Orthorhombic CuInSTe from first principles

The starting structure is that of CuGaS2 (I-42d), with Ga replaced by In and half of the S replaced by Te in one ordered arrangement.

Method
VASP relaxed the cell in PBE, with PBE PAW potentials (S, Cu, In_d, Te), a 500 eV cutoff, Gaussian smearing of 0.02 eV. A copy was also relaxed with the machine-learned potential PET-OMat-S+D3(BJ).

Computing times, on virtual CPUs of a shared server
Method | k-points | One run
PBE (VASP) | 6×6×6 | not given
r2SCAN (GPAW) | 6×6×6 | 5 min on 8 CPUs
PET-OMat-S+D3(BJ) | n/a | under 1 s on 1 CPU
One run is the wall time to compute the 8-atom cell from scratch, at fixed geometry with those k-points, plus any analysis of its bands, orbitals and charges, which differs between methods.

The formation energy's elemental references include the S8 molecule.

Properties
Method | Formation energy (eV/atom) | Bulk modulus (GPa) | Shear modulus (GPa)
PBE | −0.339 | 52 | 21
PET-OMat-S+D3(BJ) | −0.332 | 59 | 19

Stability
At 0 K, PBE finds no imaginary vibration at the zone centre.

Structure
The crystal is orthorhombic (I212121). Its primitive cell in fractional coordinates:
a, b, c = 7.302, 7.302, 7.302 Å; α, β, γ = 132.2°, 131.88°, 70.17°
S 0.25 0.5217 0.2717
S 0.75 0.9783 0.2283
Cu 0.901 0.651 0.25
Cu 0.599 0.849 0.75
In 0.116 0.366 0.75
In 0.384 0.134 0.25
Te 0.5459 0.25 0.7959
Te 0.9541 0.75 0.7041

In has 2 S at 2.59 and 2 Te at 2.80 Å; Cu has 2 S at 2.33 and 2 Te at 2.63 Å.